Relaxed structures: MoCo3GeSi3

Hydrostatic pressure was applied to MoCo3GeSi3. The atoms and the lattice relaxed at each pressure.

MoCo3GeSi3 (R3), at 2 GPa, relaxed in PBEsol (Quantum ESPRESSO):
{"group": "R3", "cell": {"a": 6.374, "c": 8.113}, "sites": [["Co", "9b", 0.0132, 0.7629, 0.6194], ["Ge", "3a", 0, 0, 0.8359], ["Mo", "3a", 0, 0, 0.1376], ["Si", "9b", 0.1166, 0.41, 0.0561]]}

MoCo3GeSi3 (R3), at 4 GPa, relaxed in PBEsol (Quantum ESPRESSO):
{"group": "R3", "cell": {"a": 6.353, "c": 8.092}, "sites": [["Co", "9b", 0.0143, 0.7634, 0.6192], ["Ge", "3a", 0, 0, 0.8361], ["Mo", "3a", 0, 0, 0.1379], ["Si", "9b", 0.1162, 0.4102, 0.0562]]}

MoCo3GeSi3 (R3), at 6 GPa, relaxed in PBEsol (Quantum ESPRESSO):
{"group": "R3", "cell": {"a": 6.332, "c": 8.071}, "sites": [["Co", "9b", 0.0153, 0.7639, 0.619], ["Ge", "3a", 0, 0, 0.8362], ["Mo", "3a", 0, 0, 0.1382], ["Si", "9b", 0.116, 0.4103, 0.0562]]}
